Computed properties of Zr5CrN6 (Pmmm)

This crystal was built from Zr5TiN6 (Pmmm; itself made from ZrN by substitution) by replacing Ti by Cr.

Method
We optimised the atoms and lattice with plane-wave PBEsol in Quantum ESPRESSO, keeping the symmetry. For comparison we relaxed it with the machine-learned potential PET-OMat-S.

Computing times, on virtual CPUs of a shared server
Method | k-points | One run
PBEsol (Quantum ESPRESSO) | 10×7×3 | 4.7 min on 8 CPUs
r2SCAN (VASP) | 10×7×3 | not given
PET-OMat-S | n/a | under 1 s on 1 CPU
One run is the wall time to compute the 12-atom cell from scratch, at fixed geometry with those k-points, plus any analysis of its bands, orbitals and charges, which differs between methods.

The density of states is a broadened average over interpolated bands, and can be 20% or more from the value at the Fermi level itself. The spins were started parallel, and another order may lie lower.

Properties
Property | Method and value
Formation energy (eV/atom) | PBEsol gives −1.701, PET-OMat-S gives −1.551
Spin moment per atom (μB) | PBEsol gives 0.21
Volume per atom (Å³) | PBEsol gives 11.34, PET-OMat-S gives 11.68
Bulk modulus (GPa) | PET-OMat-S gives 230
Density of states within 0.4 eV of E_F (states/eV per atom) | PBEsol gives 0.33

It has no band gap in PBEsol, and the states at the Fermi level are mainly Zr d and Cr d.

Stability
At 0 K, PET-OMat-S finds it unstable, with imaginary vibration in a supercell of 48 atoms (down to 95i cm⁻¹).

Structure
The crystal is orthorhombic (Pmmm). Its primitive cell in POSCAR format:
Zr5CrN6
1.0
-3.174 0 0
0 -4.5206 0
0 0 9.4874
N Cr Zr
6 1 5
Direct
0 0 0.6538
0.5 0.5 0.8294
0 0 0
0.5 0.5 0.1706
0 0 0.3462
0.5 0.5 0.5
0.5 0 0.5
0 0.5 0.6596
0.5 0 0.8303
0 0.5 0
0.5 0 0.1697
0 0.5 0.3404